Tetragonal Gd2CoIn8 from first principles

The starting structure is that of Sm2CoIn8 (P4/mmm), with Sm replaced by Gd.

VASP relaxed the atoms and the lattice in PBE+U, with PBE PAW potentials (Co, In_d, Gd), a 520 eV cutoff, Gaussian smearing of 0.1 eV, U = 6 eV on Gd f and 4×4×2 k-points along the computed cell's own vectors. The spins are collinear and spin–orbit coupling is left out, so no moment has an orbital part. An atom's moment is the part within a sphere round it, so the atoms' moments needn't add up to the cell's. In a test, a search of spin orders like the one below ended with antiparallel spins for three in four known antiferromagnets, and with parallel ones for seven in eight ferromagnets.

Computing times, on virtual CPUs of a shared Intel Xeon server
Method | k-points | Work | Runs | Total CPU time
PBE+U (VASP) | 4×4×2 | 1 cell of 22 atoms, relaxed | 7 | 46 h
A total includes any relaxation, mostly from another method's geometry, and further runs for band edges, spin states, other properties or references, whose cells and meshes can differ.

The PBE+U formation energy is against the pure elements, each relaxed by the same method, and has no fitted corrections. In a test on known compounds, such values lay typically 0.05 eV per atom from measured enthalpies, and over 0.18 in one case of ten. It doesn't show whether the crystal is stable against other compounds.

Property | Method and value
Net spin moment of the 22-atom cell | PBE+U gives 0.00 μB
Formation energy | PBE+U gives −0.309 eV/atom
Volume | PBE+U gives 23.86 Å³ per atom

In PBE+U the state given has antiparallel spins that cancel, and no gap or one of under 0.1 eV. Its spins started with sizes of 7 μB on Gd. The cell was doubled to hold this order. The crystal was first relaxed from a start with the spin of Gd opposed to those of the 3d metals, and two other patterns of signs were then tried at that geometry. The lower lay 2 meV per atom of Gd below the first state, so it was relaxed in its turn and is the one given. The first had parallel spins, with a net moment of 28.65 μB for this cell. So small a difference leaves the true order open. The relaxation kept the symmetry of the atoms and their starting spins. Any distortions of under 0.02 Å were then averaged out.

The crystal is tetragonal (P4/mmm). Its 22-atom cell in fractional coordinates:
a, b, c = 6.542, 6.542, 12.265 Å; α, β, γ = 90°, 90°, 90°
Co 0 0 0
Co 0.5 0.5 0
In 0.75 0.75 0.1181
In 0.75 0.25 0.1181
In 0.75 0.75 0.8819
In 0.75 0.25 0.8819
In 0.75 0.75 0.5
In 0.75 0.25 0.5
In 0.5 0 0.3062
In 0.5 0 0.6938
In 0.25 0.25 0.1181
In 0.25 0.75 0.1181
In 0.25 0.25 0.8819
In 0.25 0.75 0.8819
In 0.25 0.25 0.5
In 0.25 0.75 0.5
In 0 0.5 0.3062
In 0 0.5 0.6938
Gd 0 0 0.3054
Gd 0 0 0.6946
Gd 0.5 0.5 0.3054
Gd 0.5 0.5 0.6946

Spin moments in μB, in the same order of atoms:
PBE+U: 0.00 0.00 0.00 0.00 0.00 0.00 0.00 0.00 0.00 0.00 0.00 0.00 0.00 0.00 0.00 0.00 0.00 0.00 6.94 −6.94 −6.94 6.94